Orthorhombic Hf2Pd2SiGe3 from first principles

Hf2Pd2SiGe3 was derived from ZrNiSi2 (Cmcm) by replacing Zr by Hf, then replacing 75% of the Si by Ge in an ordered pattern, then replacing Ni by Pd.

Our DFT code relaxed the cell in r2SCAN, with our DFT code's soft PAW datasets, plane waves to 500 eV, Gaussian smearing of 0.1 eV. A copy was also relaxed with the hybrid HSE06 (our DFT code), PBEsol (our DFT code) and the machine-learned potential PET-OMat-S.

Computing times, on virtual CPUs of a shared AMD EPYC server
Method | k-points | One run
r2SCAN (our DFT code) | 10×9×10 | 4.1 min on 1 CPU
r2SCAN (GPAW) | 10×9×10 | not given
PBEsol (our DFT code) | 10×9×10 | 1.9 min on 2 CPUs
mBEEF (VASP) | 10×9×10 | not given
r2SCAN+rVV10 (our DFT code) | 10×9×10 | 2.3 min on 1 CPU
HSE12s+SOC (our DFT code) | 8×7×8 | 9.1 min on 16 CPUs
HSE06 (our DFT code) | 8×7×8 | 83 s on 12 CPUs
PET-OMat-S | n/a | under 1 s on 1 CPU
One run is the wall time to compute the 8-atom cell from scratch, at fixed geometry with those k-points, plus any analysis of its bands, orbitals and charges, which differs between methods.

HSE06 tends to make a metal's bands too wide and its moments too large, so a GGA is often nearer to measurement. The density of states is a broadened average over interpolated bands, and can be 20% or more from the value at the Fermi level itself.

Orthorhombic, Amm2 (No. 38), with a = 4.008 Å, b = 3.671 Å, c = 18.641 Å
Ge 2a (0, 0, 0.5344), 2a (0, 0, 0.2573), 2b (1/2, 0, 0.7445)
Si 2b (1/2, 0, 0.4637)
Pd 2a (0, 0, 0.6621), 2b (1/2, 0, 0.3406)
Hf 2a (0, 0, 0.9203), 2b (1/2, 0, 0.0770)

At 0 K, PET-OMat-S finds almost no stiffness against one strain.

Formation energy (eV/atom): r2SCAN gives −0.417, HSE06 gives −0.514, PBEsol gives −0.494, PET-OMat-S gives −0.419
Volume per atom (Å³): r2SCAN gives 17.14, HSE06 gives 17.09, PBEsol gives 16.76, PET-OMat-S gives 17.49
Density of states at E_F (states/eV per atom): r2SCAN gives 0.25, HSE06 gives 0.24, PBEsol gives 0.37

It has no band gap in r2SCAN. It has none in HSE12s+SOC or HSE06 either.